Relaxed structures: GaAlAs2

Biaxial strain was applied to GaAlAs2 in the (0001) plane. Positive strain is tensile. The atoms and the rest of the lattice relaxed, so that the only stress is the imposed one.

GaAlAs2 (P3m1), relaxed in r2SCAN+D3(BJ) (VASP):
{"group": "P3m1", "cell": {"a": 3.982, "c": 6.561}, "sites": [["Al", "1a", 0, 0, 0.4988], ["As", "1a", 0, 0, 0.8734], ["As", "1c", "2/3", "1/3", 0.3747], ["Ga", "1c", "2/3", "1/3", 0.001]]}

GaAlAs2 (P3m1), +0.5% biaxial strain in the (0001) plane, relaxed in PBEsol+D3(BJ) (GPAW):
{"group": "P3m1", "cell": {"a": 3.993, "c": 6.526}, "sites": [["Al", "1a", 0, 0, 0.4982], ["As", "1a", 0, 0, 0.8736], ["As", "1c", "2/3", "1/3", 0.3758], ["Ga", "1c", "2/3", "1/3", 0.0004]]}

GaAlAs2 (P3m1), +0.5% biaxial strain in the (0001) plane, relaxed in r2SCAN+D3(BJ) (VASP):
{"group": "P3m1", "cell": {"a": 4.002, "c": 6.549}, "sites": [["Al", "1a", 0, 0, 0.4983], ["As", "1a", 0, 0, 0.8738], ["As", "1c", "2/3", "1/3", 0.3753], ["Ga", "1c", "2/3", "1/3", 0.0006]]}

GaAlAs2 (P3m1), +1% biaxial strain in the (0001) plane, relaxed in PBEsol+D3(BJ) (GPAW):
{"group": "P3m1", "cell": {"a": 4.013, "c": 6.511}, "sites": [["Al", "1a", 0, 0, 0.4976], ["As", "1a", 0, 0, 0.8741], ["As", "1c", "2/3", "1/3", 0.3765], ["Ga", "1c", "2/3", "1/3", 0.9998]]}

GaAlAs2 (P3m1), +1% biaxial strain in the (0001) plane, relaxed in r2SCAN+D3(BJ) (VASP):
{"group": "P3m1", "cell": {"a": 4.022, "c": 6.537}, "sites": [["Al", "1a", 0, 0, 0.4978], ["As", "1a", 0, 0, 0.8742], ["As", "1c", "2/3", "1/3", 0.3759], ["Ga", "1c", "2/3", "1/3", 0.0001]]}

GaAlAs2 (P3m1), +1.5% biaxial strain in the (0001) plane, relaxed in PBEsol+D3(BJ) (GPAW):
{"group": "P3m1", "cell": {"a": 4.033, "c": 6.496}, "sites": [["Al", "1a", 0, 0, 0.497], ["As", "1a", 0, 0, 0.8746], ["As", "1c", "2/3", "1/3", 0.3772], ["Ga", "1c", "2/3", "1/3", 0.9993]]}

GaAlAs2 (P3m1), +1.5% biaxial strain in the (0001) plane, relaxed in r2SCAN+D3(BJ) (VASP):
{"group": "P3m1", "cell": {"a": 4.042, "c": 6.525}, "sites": [["Al", "1a", 0, 0, 0.4973], ["As", "1a", 0, 0, 0.8746], ["As", "1c", "2/3", "1/3", 0.3764], ["Ga", "1c", "2/3", "1/3", 0.9997]]}

GaAlAs2 (P3m1), +1.5% biaxial strain in the (0001) plane, other dimensions held, relaxed in PBEsol+D3(BJ) (GPAW):
{"group": "P3m1", "cell": {"a": 4.033, "c": 6.542}, "sites": [["Al", "1a", 0, 0, 0.4976], ["As", "1a", 0, 0, 0.8741], ["As", "1c", "2/3", "1/3", 0.3765], ["Ga", "1c", "2/3", "1/3", 0.9998]]}

GaAlAs2 (P3m1), +1.5% biaxial strain in the (0001) plane, other dimensions held, relaxed in r2SCAN+D3(BJ) (VASP):
{"group": "P3m1", "cell": {"a": 4.042, "c": 6.561}, "sites": [["Al", "1a", 0, 0, 0.4977], ["As", "1a", 0, 0, 0.8743], ["As", "1c", "2/3", "1/3", 0.376], ["Ga", "1c", "2/3", "1/3", 0]]}
